Relaxed structures: Ba2ZrSnO6

In Ba2ZrSnO6, every Ba atom was replaced by Mg, Ca, Ge or Sr. Each began in the structure of Ba2ZrSnO6, and the atoms and the lattice relaxed within its symmetry.

Mg2ZrSnO6 (P4/mmm), unstable to distortion according to a learned potential, relaxed in LDA (VASP):
{"group": "P4/mmm", "cell": {"a": 5.646, "c": 4.024}, "sites": [["Mg", "2f", 0, 0.5, 0], ["O", "1a", 0, 0, 0], ["O", "1c", 0.5, 0.5, 0], ["O", "4k", 0.2477, 0.2477, 0.5], ["Sn", "1b", 0, 0, 0.5], ["Zr", "1d", 0.5, 0.5, 0.5]]}

Ca2ZrSnO6 (P4/mmm), unstable to distortion according to a learned potential, relaxed in LDA (VASP):
{"group": "P4/mmm", "cell": {"a": 5.684, "c": 4.048}, "sites": [["Ca", "2f", 0, 0.5, 0], ["O", "1a", 0, 0, 0], ["O", "1c", 0.5, 0.5, 0], ["O", "4k", 0.2481, 0.2481, 0.5], ["Sn", "1b", 0, 0, 0.5], ["Zr", "1d", 0.5, 0.5, 0.5]]}

Ge2ZrSnO6 (P4/mmm), unstable to distortion according to a learned potential, relaxed in LDA (VASP):
{"group": "P4/mmm", "cell": {"a": 5.67, "c": 4.045}, "sites": [["Ge", "2f", 0, 0.5, 0], ["O", "1a", 0, 0, 0], ["O", "1c", 0.5, 0.5, 0], ["O", "4k", 0.2477, 0.2477, 0.5], ["Sn", "1b", 0, 0, 0.5], ["Zr", "1d", 0.5, 0.5, 0.5]]}

Sr2ZrSnO6 (P4/mmm), unstable to distortion according to a learned potential, relaxed in LDA (VASP):
{"group": "P4/mmm", "cell": {"a": 5.734, "c": 4.084}, "sites": [["O", "1a", 0, 0, 0], ["O", "1c", 0.5, 0.5, 0], ["O", "4k", 0.2484, 0.2484, 0.5], ["Sn", "1b", 0, 0, 0.5], ["Sr", "2f", 0, 0.5, 0], ["Zr", "1d", 0.5, 0.5, 0.5]]}

Sr2ZrSnO6 (P4/mmm), held on the lattice of Ba2ZrSnO6, relaxed in LDA (VASP):
{"group": "P4/mmm", "cell": {"a": 5.825, "c": 4.149}, "sites": [["O", "1a", 0, 0, 0], ["O", "1c", 0.5, 0.5, 0], ["O", "4k", 0.2486, 0.2486, 0.5], ["Sn", "1b", 0, 0, 0.5], ["Sr", "2f", 0, 0.5, 0], ["Zr", "1d", 0.5, 0.5, 0.5]]}
